Relaxed structures: Cu3Al

The amount of Zn in Cu3Al was varied, by putting it in place of one Al atom in cells of 32 and 16 atoms. In each cell the atoms and the lattice relaxed.

Cu3Al (P21/m), relaxed in r2SCAN:
{"group": "P2_1/m", "cell": {"a": 4.23, "b": 2.765, "c": 8.579, "beta": 102.55}, "sites": [["Al", "2e", 0.0201, 0.75, 0.8608], ["Cu", "2e", 0.0053, 0.75, 0.3809], ["Cu", "2e", 0.473, 0.75, 0.1237], ["Cu", "2e", 0.4939, 0.75, 0.6235]]}

Zn substituting for Al in Cu3Al (P21/m), 12.5% Zn, relaxed in r2SCAN:
32
Lattice="4.3164 5.3647 -0.112 4.3164 -5.3647 -0.112 -2.6652 0 -8.3611" pbc="T T T"
Cu 4.221 -0.665 -7.492
Cu 4.209 2.012 -7.463
Cu -0.095 -0.676 -7.38
Cu -0.101 2.012 -7.384
Al 2.069 -4.692 -7.33
Al 2.069 -2.014 -7.33
Al 2.068 0.669 -7.321
Al 2.068 3.354 -7.321
Cu 4.797 -2.015 -5.372
Cu 4.798 0.665 -5.368
Cu 2.652 -3.353 -5.302
Cu 0.482 -2.006 -5.256
Cu 2.657 -0.675 -5.294
Cu 0.481 0.674 -5.26
Cu 2.657 2.012 -5.288
Cu 2.657 4.698 -5.294
Cu 3.304 -4.679 -3.29
Cu 3.304 -2.027 -3.29
Cu 5.481 -0.677 -3.326
Cu 3.31 0.662 -3.287
Cu 5.476 2.012 -3.331
Cu 3.31 3.362 -3.287
Cu 1.165 -0.664 -3.213
Cu 1.173 2.012 -3.214
Al 3.902 -0.698 -1.27
Al 3.9 2.012 -1.268
Al 3.902 4.722 -1.27
Zn 3.913 -3.353 -1.232
Cu 6.084 -2.005 -1.216
Cu 6.059 0.676 -1.211
Cu 1.742 -2.017 -1.099
Cu 1.768 0.664 -1.104

Zn substituting for Al in Cu3Al (P21/m), 12.5% Zn, relaxed in PBEsol:
32
Lattice="4.3094 5.3436 -0.0965 4.3094 -5.3436 -0.0965 -2.6907 0 -8.3468" pbc="T T T"
Cu 4.188 -0.664 -7.457
Cu -0.122 -0.672 -7.36
Cu -0.126 2.004 -7.363
Cu 4.176 2.004 -7.431
Al 2.04 -4.673 -7.298
Al 2.04 -2.006 -7.298
Al 2.04 0.666 -7.286
Al 2.04 3.342 -7.286
Cu 2.637 -3.34 -5.278
Cu 4.777 -2.007 -5.337
Cu 2.642 -0.674 -5.268
Cu 4.776 0.663 -5.337
Cu 2.642 2.004 -5.261
Cu 2.642 4.682 -5.268
Cu 0.467 -1.999 -5.24
Cu 0.468 0.671 -5.241
Cu 3.281 -4.659 -3.27
Cu 3.281 -2.021 -3.27
Cu 5.457 -0.673 -3.298
Cu 3.286 0.658 -3.268
Cu 5.45 2.004 -3.305
Cu 3.286 3.349 -3.268
Cu 1.147 -0.663 -3.202
Cu 1.154 2.004 -3.198
Al 3.89 -0.699 -1.259
Al 3.888 2.004 -1.257
Al 3.89 4.706 -1.259
Zn 3.903 -3.34 -1.217
Cu 6.07 -1.997 -1.191
Cu 6.045 0.675 -1.185
Cu 1.736 -2.011 -1.089
Cu 1.761 0.661 -1.094

Zn substituting for Al in Cu3Al (P21/m), 25% Zn, relaxed in r2SCAN:
16
Lattice="-4.2659 2.7074 0.1731 -4.2659 -2.7074 0.1731 2.5138 0 8.3283" pbc="T T T"
Cu -1.737 -0.677 1.096
Al -3.86 -2.033 1.317
Cu -6.005 -0.677 1.321
Al -3.86 0.679 1.317
Cu -1.212 0.659 3.229
Cu -3.347 -0.677 3.334
Cu -5.478 0.694 3.403
Cu -3.317 2.031 3.354
Cu -2.697 -2.003 5.336
Cu -0.526 -0.677 5.281
Cu -2.697 0.649 5.336
Cu -4.839 -0.677 5.437
Al -2.165 2.031 7.328
Zn -2.128 -0.677 7.388
Cu -0.005 0.697 7.374
Cu -4.271 0.657 7.547

Zn substituting for Al in Cu3Al (P21/m), 25% Zn, relaxed in PBEsol:
16
Lattice="-4.2642 2.6911 0.1417 -4.2642 -2.6911 0.1417 2.5741 0 8.3256" pbc="T T T"
Cu -1.731 -0.673 1.083
Al -3.854 -2.02 1.29
Cu -5.999 -0.673 1.269
Al -3.854 0.674 1.29
Cu -1.182 0.659 3.214
Cu -3.311 -0.673 3.303
Cu -3.286 2.018 3.323
Cu -5.446 0.687 3.356
Cu -2.665 -1.994 5.302
Cu -0.498 -0.673 5.263
Cu -2.665 0.648 5.302
Cu -4.8 -0.673 5.388
Zn -2.073 -0.673 7.349
Al -2.107 2.018 7.288
Cu 0.052 0.692 7.356
Cu -4.213 0.654 7.497
